Pd3AgCu4In4 (P3m1)

This crystal was derived from Ni3AgCu4In4 (P3m1; itself made from Cu2In by substitution) by replacing Ni by Pd.

VASP relaxed the cell in PBEsol, with PBE PAW potentials (Cu, Pd, Ag, In_d), a 500 eV cutoff, Gaussian smearing of 0.1 eV. A copy was also relaxed with the machine-learned potential PET-OMat-S.

Computing times, on virtual CPUs of a shared Intel Xeon server
Method | k-points | One run
PBEsol (VASP) | 9×9×3 | 2.3 min on 4 CPUs
r2SCAN (VASP) | 9×9×3 | 7.9 min on 4 CPUs
PET-OMat-S | n/a | under 1 s on 1 CPU
One run is the wall time to compute the 12-atom cell from scratch, at fixed geometry with those k-points, plus any analysis of its bands, orbitals and charges, which differs between methods.

A machine-learned potential finds that this structure, once disturbed, distorts and gains at least 15 meV per atom. The density of states is a broadened average over interpolated bands, and can be 20% or more from the value at the Fermi level itself.

data_Pd3AgCu4In4
_symmetry_space_group_name_H-M 'P3m1'
_symmetry_Int_Tables_number 156
_cell_length_a 4.43
_cell_length_b 4.43
_cell_length_c 11.061
_cell_angle_alpha 90
_cell_angle_beta 90
_cell_angle_gamma 120
loop_
_atom_site_label
_atom_site_fract_x
_atom_site_fract_y
_atom_site_fract_z
Pd1 0.6667 0.3333 0.3365
Pd2 0.3333 0.6667 0.4935
Pd3 0.3333 0.6667 0.7691
Cu1 0.3333 0.6667 0.0096
Cu2 0.3333 0.6667 0.2395
Cu3 0 0 0.157
Cu4 0.6667 0.3333 0.8408
Ag1 0 0 0.6618
In1 0 0 0.395
In2 0.6667 0.3333 0.0956
In3 0 0 0.9093
In4 0.6667 0.3333 0.5923

Method | Formation energy (eV/atom) | Volume per atom (Å³) | Density of states within 0.4 eV of E_F (states/eV per atom)
PBEsol | −0.174 | 15.67 | 0.33
PET-OMat-S | −0.162 | 16.44 | n/a

It has no band gap in PBEsol.

At 0 K, PET-OMat-S finds it unstable against strain.